Relaxed structures: Mg2Ti4CN

A uniaxial stress strained Mg2Ti4CN along [0001]. Positive strain is tensile. The atoms and the rest of the lattice relaxed, so that the only stress is the imposed one.

Mg2Ti4CN (P-3m1), relaxed in rMS-RPBEl (VASP):
{"group": "P-3m1", "cell": {"a": 3.094, "c": 14.76}, "sites": [["C", "1a", 0, 0, 0], ["Mg", "2d", "1/3", "2/3", 0.2526], ["N", "1b", 0, 0, 0.5], ["Ti", "2d", "1/3", "2/3", 0.5743], ["Ti", "2d", "1/3", "2/3", 0.9232]]}

Mg2Ti4CN (P-3m1), -1% uniaxial strain along [0001], relaxed in r2SCAN (VASP):
{"group": "P-3m1", "cell": {"a": 3.079, "c": 14.543}, "sites": [["C", "1a", 0, 0, 0], ["Mg", "2d", "1/3", "2/3", 0.2526], ["N", "1b", 0, 0, 0.5], ["Ti", "2d", "1/3", "2/3", 0.5749], ["Ti", "2d", "1/3", "2/3", 0.9225]]}

Mg2Ti4CN (P-3m1), -1% uniaxial strain along [0001], relaxed in PBEsol (VASP):
{"group": "P-3m1", "cell": {"a": 3.062, "c": 14.442}, "sites": [["C", "1a", 0, 0, 0], ["Mg", "2d", "1/3", "2/3", 0.2527], ["N", "1b", 0, 0, 0.5], ["Ti", "2d", "1/3", "2/3", 0.574], ["Ti", "2d", "1/3", "2/3", 0.9229]]}

Mg2Ti4CN (P-3m1), -1% uniaxial strain along [0001], relaxed in rMS-RPBEl (VASP):
{"group": "P-3m1", "cell": {"a": 3.097, "c": 14.613}, "sites": [["C", "1a", 0, 0, 0], ["Mg", "2d", "1/3", "2/3", 0.2526], ["N", "1b", 0, 0, 0.5], ["Ti", "2d", "1/3", "2/3", 0.5747], ["Ti", "2d", "1/3", "2/3", 0.9226]]}

Mg2Ti4CN (P-3m1), -2% uniaxial strain along [0001], relaxed in r2SCAN (VASP):
{"group": "P-3m1", "cell": {"a": 3.082, "c": 14.396}, "sites": [["C", "1a", 0, 0, 0], ["Mg", "2d", "1/3", "2/3", 0.2525], ["N", "1b", 0, 0, 0.5], ["Ti", "2d", "1/3", "2/3", 0.5753], ["Ti", "2d", "1/3", "2/3", 0.9221]]}

Mg2Ti4CN (P-3m1), -2% uniaxial strain along [0001], relaxed in PBEsol (VASP):
{"group": "P-3m1", "cell": {"a": 3.065, "c": 14.296}, "sites": [["C", "1a", 0, 0, 0], ["Mg", "2d", "1/3", "2/3", 0.2526], ["N", "1b", 0, 0, 0.5], ["Ti", "2d", "1/3", "2/3", 0.5744], ["Ti", "2d", "1/3", "2/3", 0.9225]]}

Mg2Ti4CN (P-3m1), -2% uniaxial strain along [0001], relaxed in rMS-RPBEl (VASP):
{"group": "P-3m1", "cell": {"a": 3.1, "c": 14.465}, "sites": [["C", "1a", 0, 0, 0], ["Mg", "2d", "1/3", "2/3", 0.2526], ["N", "1b", 0, 0, 0.5], ["Ti", "2d", "1/3", "2/3", 0.575], ["Ti", "2d", "1/3", "2/3", 0.9221]]}

Mg2Ti4CN (P-3m1), -3% uniaxial strain along [0001], relaxed in r2SCAN (VASP):
{"group": "P-3m1", "cell": {"a": 3.086, "c": 14.249}, "sites": [["C", "1a", 0, 0, 0], ["Mg", "2d", "1/3", "2/3", 0.2525], ["N", "1b", 0, 0, 0.5], ["Ti", "2d", "1/3", "2/3", 0.5757], ["Ti", "2d", "1/3", "2/3", 0.9217]]}

Mg2Ti4CN (P-3m1), -3% uniaxial strain along [0001], relaxed in PBEsol (VASP):
{"group": "P-3m1", "cell": {"a": 3.07, "c": 14.15}, "sites": [["C", "1a", 0, 0, 0], ["Mg", "2d", "1/3", "2/3", 0.2526], ["N", "1b", 0, 0, 0.5], ["Ti", "2d", "1/3", "2/3", 0.5748], ["Ti", "2d", "1/3", "2/3", 0.9221]]}

Mg2Ti4CN (P-3m1), -3% uniaxial strain along [0001], relaxed in rMS-RPBEl (VASP):
{"group": "P-3m1", "cell": {"a": 3.104, "c": 14.317}, "sites": [["C", "1a", 0, 0, 0], ["Mg", "2d", "1/3", "2/3", 0.2525], ["N", "1b", 0, 0, 0.5], ["Ti", "2d", "1/3", "2/3", 0.5754], ["Ti", "2d", "1/3", "2/3", 0.9218]]}

Mg2Ti4CN (P-3m1), -3% uniaxial strain along [0001], other dimensions held, relaxed in r2SCAN (VASP):
{"group": "P-3m1", "cell": {"a": 3.076, "c": 14.249}, "sites": [["C", "1a", 0, 0, 0], ["Mg", "2d", "1/3", "2/3", 0.2525], ["N", "1b", 0, 0, 0.5], ["Ti", "2d", "1/3", "2/3", 0.5759], ["Ti", "2d", "1/3", "2/3", 0.9215]]}

Mg2Ti4CN (P-3m1), -3% uniaxial strain along [0001], other dimensions held, relaxed in PBEsol (VASP):
{"group": "P-3m1", "cell": {"a": 3.058, "c": 14.15}, "sites": [["C", "1a", 0, 0, 0], ["Mg", "2d", "1/3", "2/3", 0.2525], ["N", "1b", 0, 0, 0.5], ["Ti", "2d", "1/3", "2/3", 0.5751], ["Ti", "2d", "1/3", "2/3", 0.9218]]}

Mg2Ti4CN (P-3m1), -3% uniaxial strain along [0001], other dimensions held, relaxed in rMS-RPBEl (VASP):
{"group": "P-3m1", "cell": {"a": 3.094, "c": 14.317}, "sites": [["C", "1a", 0, 0, 0], ["Mg", "2d", "1/3", "2/3", 0.2525], ["N", "1b", 0, 0, 0.5], ["Ti", "2d", "1/3", "2/3", 0.5756], ["Ti", "2d", "1/3", "2/3", 0.9216]]}
